Relaxed structures: MnCoSi

Films of MnCoSi with (001) faces were cut to different thicknesses. Each has the bulk's composition, and bare surfaces. The in-plane lattice was held at the bulk's, and all atoms relaxed.

The (001) surface of MnCoSi (Pnma), 6.8 Å film, spin-polarized, relaxed in PBEsol (Quantum ESPRESSO):
12
Lattice="5.6104 0 0 0 3.6032 0 0 0 18.8844" pbc="T T F"
Mn 2.999 0.901 6.68
Si 1.316 2.702 6.831
Co 4.688 2.702 7.445
Co 0.861 0.901 8.052
Si 4.32 0.901 8.703
Mn 2.647 2.702 8.941
Mn 5.452 2.702 9.943
Si 1.515 0.901 10.182
Co 3.667 0.901 10.833
Co 1.883 2.702 11.439
Si 4.121 2.702 12.053
Mn 0.194 0.901 12.204

The (001) surface of MnCoSi (Pnma), 10.2 Å film, spin-polarized, relaxed in PBEsol (Quantum ESPRESSO):
18
Lattice="5.6104 0 0 0 3.6032 0 0 0 22.2779" pbc="T T F"
Mn 3.04 0.901 6.651
Si 1.372 2.702 6.868
Co 4.723 2.702 7.422
Co 0.915 0.901 8.068
Si 4.374 0.901 8.669
Mn 2.691 2.702 9.001
Mn 5.443 2.702 9.954
Si 1.475 0.901 10.252
Co 3.675 0.901 10.762
Co 1.935 2.702 11.516
Si 4.136 2.702 12.026
Mn 0.167 0.901 12.324
Mn 2.92 0.901 13.277
Si 1.237 2.702 13.609
Co 4.696 2.702 14.21
Co 0.888 0.901 14.856
Si 4.239 0.901 15.41
Mn 2.571 2.702 15.627

The (001) surface of MnCoSi (Pnma), 13.6 Å film, spin-polarized, relaxed in PBEsol (Quantum ESPRESSO):
24
Lattice="5.6104 0 0 0 3.6032 0 0 0 25.6713" pbc="T T F"
Mn 3.011 0.901 6.652
Si 1.348 2.702 6.87
Co 4.697 2.702 7.416
Co 0.892 0.901 8.073
Si 4.348 0.901 8.665
Mn 2.667 2.702 8.999
Mn 5.426 2.702 9.94
Si 1.451 0.901 10.261
Co 3.656 0.901 10.759
Co 1.904 2.702 11.519
Si 4.109 2.702 12.005
Mn 0.153 0.901 12.367
Mn 2.958 0.901 13.304
Si 1.303 2.702 13.666
Co 4.71 2.702 14.152
Co 0.851 0.901 14.913
Si 4.257 0.901 15.41
Mn 2.621 2.702 15.732
Mn 5.473 2.702 16.672
Si 1.543 0.901 17.006
Co 3.697 0.901 17.598
Co 1.892 2.702 18.255
Si 4.153 2.702 18.801
Mn 0.206 0.901 19.02
